Monoclinic Ta2NiGe from first principles

The starting structure is a calculated one from the Alexandria database (agm003628674).

How was it computed?
r2SCAN: meta-GGA DFT (our DFT code), gave the structure
HSE06: hybrid DFT (our DFT code), at the r2SCAN geometry
PBEsol: plane-wave DFT (our DFT code), relaxed for itself
HISS+SOC: hybrid DFT (our DFT code), at the r2SCAN geometry

Computing times, on virtual CPUs of a shared AMD EPYC server
Method | k-points | One run
r2SCAN (our DFT code) | 7×10×5 | 1.9 min on 1 CPU
r2SCAN (VASP) | 7×10×5 | not given
PBEsol (our DFT code) | 7×10×5 | 68 s on 1 CPU
r2SCAN+rVV10 (our DFT code) | 7×10×5 | 60 s on 1 CPU
HSE06 (our DFT code) | 7×10×5 | 1.7 min on 8 CPUs
HISS+SOC (our DFT code) | 7×10×5 | 4 min on 16 CPUs
One run is the wall time to compute the 8-atom cell from scratch, at fixed geometry with those k-points, plus any analysis of its bands, orbitals and charges, which differs between methods.

The properties listed below are for a state with no moment on Ni. HSE06 tends to make a metal's bands too wide and its moments too large, so a GGA is often nearer to measurement. HISS+SOC tends to make a metal's bands too wide and its moments too large, so a GGA is often nearer to measurement. HISS is a doubly range-separated hybrid on PBE, with exact exchange only at middle range. The density of states is a broadened average over interpolated bands, and can be 20% or more from the value at the Fermi level itself.

Where are the atoms?
{"space_group": "P21/m (No. 11)", "abc_angstrom": [5.114, 3.606, 7.058], "angles": [90, 110.14, 90], "sites": [["Ni", "2e", 0.3451, 0.25, 0.7083], ["Ge", "2e", 0.3515, 0.25, 0.2138], ["Ta", "2e", 0.1887, 0.75, 0.4282], ["Ta", "2e", 0.8008, 0.25, 0.0812]]}

What does the calculation predict?
Property | Method and value
Formation energy (eV/atom) | r2SCAN gives −0.343, PBEsol gives −0.362
Volume per atom (Å³) | r2SCAN gives 15.28, PBEsol gives 15.09
Bulk modulus (GPa) | PBEsol gives 220
Density of states at E_F (states/eV per atom) | r2SCAN gives 0.71, HSE06 gives 0.54, PBEsol gives 0.75, HISS+SOC gives 0.52
Shear modulus (GPa) | PBEsol gives 92
Debye temperature from elasticity (K) | PBEsol gives 352

It has no band gap in r2SCAN, and the states at the Fermi level are mainly Ta d and Ni d. It has none in HSE06 or HISS+SOC either. The machine-learned potential PET-OMat-S disagrees on the shear modulus, giving 64 GPa.

What is known of its stability?
At 0 K, PBEsol finds no imaginary vibration at the zone centre.